Relaxed structures: GaAlSb2

One point defect at a time was put into GaAlSb2: Al vacancy (site 1 of 2); Sb-on-Ga antisite (site 1 of 2); Sb vacancy (site 2 of 2). The perfect cell has 24 atoms. Its lattice was held, and the atoms relaxed.

A neutral Al vacancy (site 1 of 2) in GaAlSb2 (C222), 24-atom cell, relaxed in r2SCAN:
23
Lattice="6.1535 0 6.1564 -6.1535 0 6.1564 3.0768 -9.238 0" pbc="T T T"
Sb 1.55 -7.689 1.543
Sb 1.595 -1.411 1.454
Al 3.046 -3.042 3.029
Al -0.028 -6.21 3.127
Ga -0.001 0 3.082
Sb 4.606 -7.677 4.61
Sb 1.515 -4.6 4.617
Sb 4.624 -1.561 4.61
Sb -1.469 -7.848 4.707
Sb -1.608 -1.39 4.707
Ga -3.026 -6.211 6.131
Ga -0.05 -3.027 6.131
Ga 3.03 -6.176 6.178
Ga 6.2 -3.062 6.178
Al 3.077 0 6.155
Sb 1.482 -7.827 7.61
Sb -1.538 -4.619 7.674
Sb 4.615 -4.619 7.716
Sb 1.527 -1.549 7.699
Al 0.03 -6.196 9.185
Ga 0.001 0 9.238
Al 3.105 -3.029 9.284
Sb 1.561 -4.638 10.774

A neutral Al vacancy (site 1 of 2) in GaAlSb2 (C222), 24-atom cell, relaxed in PBEsol:
23
Lattice="6.1348 0 6.1355 -6.1348 0 6.1355 3.0674 -9.2021 0" pbc="T T T"
Sb 1.652 -1.346 1.357
Sb 1.555 -7.669 1.55
Al 3.029 -3.003 2.996
Al -0.033 -6.202 3.14
Ga -0.004 -0.063 3.072
Sb 4.574 -7.653 4.582
Sb 1.504 -4.555 4.594
Sb 4.628 -1.55 4.582
Sb -1.383 -7.887 4.776
Sb -1.684 -1.315 4.776
Ga -2.996 -6.209 6.107
Ga -0.071 -2.993 6.107
Al 3.067 0 6.133
Ga 3.004 -6.14 6.165
Ga 6.198 -3.062 6.165
Sb 1.416 -7.856 7.493
Sb -1.534 -4.601 7.648
Sb 4.601 -4.601 7.708
Sb 1.513 -1.533 7.685
Al 0.039 -6.199 9.132
Ga 3.072 -9.14 9.208
Al 3.1 -3 9.275
Sb 1.563 -4.647 10.729

A neutral Sb-on-Ga antisite (site 1 of 2) in GaAlSb2 (C222), 24-atom cell, relaxed in r2SCAN:
24
Lattice="6.1535 0 6.1564 -6.1535 0 6.1564 3.0768 -9.238 0" pbc="T T T"
Sb 1.558 -7.702 1.545
Sb 1.541 -1.543 1.487
Al 3.065 -3.053 3.046
Ga 0.007 -0.046 3.026
Al -0.011 -6.205 3.083
Sb 4.815 -7.885 4.438
Sb 1.342 -4.446 4.494
Sb -1.57 -7.69 4.622
Sb 4.644 -1.622 4.644
Sb -1.566 -1.452 4.627
Sb 3.089 -6.17 6.087
Al -0.034 -9.19 6.162
Ga -3.08 -6.163 6.162
Ga 6.199 -3.114 6.156
Ga -0.082 -2.997 6.176
Al 3.14 -0.058 6.175
Sb -1.557 -4.611 7.679
Sb 1.528 -1.537 7.704
Sb 4.718 -4.513 7.828
Sb 1.452 -7.804 7.853
Al 0.013 -6.095 9.229
Al 3.064 -3.035 9.285
Ga 0.011 -0.059 9.3
Sb 1.561 -4.628 10.792

A neutral Sb-on-Ga antisite (site 1 of 2) in GaAlSb2 (C222), 24-atom cell, relaxed in PBEsol:
24
Lattice="6.1348 0 6.1355 -6.1348 0 6.1355 3.0674 -9.2021 0" pbc="T T T"
Sb 1.561 -7.684 1.504
Sb 1.537 -1.532 1.511
Al 3.063 -3.067 3.028
Ga 0.006 -0.018 3.021
Al -0.007 -6.251 3.068
Sb 4.749 -7.762 4.446
Sb 1.363 -4.502 4.47
Sb -1.58 -7.694 4.602
Sb 4.609 -1.621 4.621
Sb -1.539 -1.447 4.607
Al -0.034 -9.17 6.141
Ga -3.067 -6.139 6.118
Ga 6.18 -3.079 6.141
Ga -0.054 -3.007 6.128
Al 3.107 -0.038 6.127
Sb 3.062 -6.125 6.161
Sb -1.549 -4.59 7.618
Sb 1.527 -1.536 7.652
Sb 4.751 -4.49 7.836
Sb 1.406 -7.787 7.862
Al 0.011 -6.016 9.198
Al 3.066 -3.004 9.244
Ga 0.005 -0.088 9.255
Sb 1.568 -4.58 10.757

A neutral Sb vacancy (site 2 of 2) in GaAlSb2 (C222), 24-atom cell, relaxed in r2SCAN:
23
Lattice="6.1535 0 6.1564 -6.1535 0 6.1564 3.0768 -9.238 0" pbc="T T T"
Sb 1.735 -7.855 1.664
Al 2.737 -2.433 2.654
Ga 0.359 -0.343 3.067
Al 0.132 -6.265 3.169
Sb 1.592 -4.416 4.452
Sb 4.519 -1.442 4.499
Sb 4.643 -7.716 4.635
Sb -1.501 -1.53 4.669
Sb -1.432 -7.792 4.816
Ga 5.777 -3.386 5.808
Ga 3.019 -6.102 6.031
Ga -0.016 -3.135 6.148
Al 6.203 -9.188 6.245
Ga -3.04 -6.195 6.256
Al -3.067 -0.276 6.486
Sb 1.533 -7.638 7.713
Sb -1.685 -4.445 7.743
Sb 1.515 -1.533 7.694
Sb 4.606 -4.718 7.756
Al -0.088 -6.081 9.231
Ga 3.16 -9.143 9.279
Al 3.097 -3.029 9.253
Sb 1.594 -4.656 10.787

A neutral Sb vacancy (site 2 of 2) in GaAlSb2 (C222), 24-atom cell, relaxed in PBEsol:
23
Lattice="6.1348 0 6.1355 -6.1348 0 6.1355 3.0674 -9.2021 0" pbc="T T T"
Sb 1.767 -7.856 1.682
Al 2.673 -2.345 2.607
Ga 0.418 -0.391 3.041
Al 0.152 -6.256 3.166
Sb 1.597 -4.371 4.416
Sb 4.486 -1.436 4.462
Sb 4.63 -7.695 4.616
Sb -1.489 -1.501 4.649
Sb -1.411 -7.771 4.822
Ga 5.738 -3.393 5.769
Ga 2.997 -6.076 5.992
Ga -0.029 -3.127 6.123
Al 6.196 -9.151 6.235
Ga -3.025 -6.176 6.25
Al -3.072 -0.301 6.503
Sb 1.524 -7.602 7.688
Sb 4.59 -4.73 7.732
Sb -1.714 -4.396 7.733
Sb 1.501 -1.528 7.663
Al -0.1 -6.037 9.2
Al 3.096 -3.012 9.218
Ga 3.154 -9.097 9.256
Sb 1.604 -4.642 10.755
